Crystal record: Mg3Cd3S5Se (P3m1)

The starting structure is that of CdS (P6_3mc), with 1/6 of the S replaced by Se and 1/2 of the Cd replaced by Mg in one ordered arrangement.

VASP relaxed the cell in PBE, with PBE PAW potentials (Mg, S, Se, Cd), a 450 eV cutoff, Gaussian smearing of 0.02 eV. That geometry also served for the hybrid HSE06@PBE (GPAW). A copy was also relaxed with the machine-learned potential SevenNet-l3i5.

Computing times, on virtual CPUs of a shared server
Method | k-points | One run
PBE (VASP) | 7×7×1 | not given
r2SCAN (VASP) | 7×7×1 | not given
HSE06@PBE (GPAW) | 4×4×1 | 2.1 min on 4 CPUs
SevenNet-l3i5 | n/a | under 1 s on 1 CPU
One run is the wall time to compute the 12-atom cell from scratch, at fixed geometry with those k-points, plus any analysis of its bands, orbitals and charges, which differs between methods.

The formation energy's elemental references include the S8 molecule.

data_Mg3Cd3S5Se
_symmetry_space_group_name_H-M 'P3m1'
_symmetry_Int_Tables_number 156
_cell_length_a 4.158
_cell_length_b 4.158
_cell_length_c 20.193
_cell_angle_alpha 90
_cell_angle_beta 90
_cell_angle_gamma 120
loop_
_atom_site_label
_atom_site_fract_x
_atom_site_fract_y
_atom_site_fract_z
Mg1 0.3333 0.6667 0.9961
Mg2 0.6667 0.3333 0.8391
Mg3 0.3333 0.6667 0.6659
S1 0.6667 0.3333 0.2893
S2 0.3333 0.6667 0.1184
S3 0.6667 0.3333 0.6312
S4 0.3333 0.6667 0.4602
S5 0.6667 0.3333 0.961
Se1 0.3333 0.6667 0.7946
Cd1 0.6667 0.3333 0.1618
Cd2 0.6667 0.3333 0.5038
Cd3 0.3333 0.6667 0.3326

Property | PBE | HSE06@PBE | SevenNet-l3i5
Band gap (eV) | 1.65 | 2.53 | n/a
Formation energy (eV/atom) | −0.997 | n/a | −0.996
Volume per atom (Å³) | 25.19 | n/a | 25.29
Bulk modulus (GPa) | 53 | n/a | 52

In PBE the gap is direct; the valence edge is mainly S p; the conduction edge is mainly Cd s and S s.

At 0 K, PBE finds no imaginary vibration at the zone centre.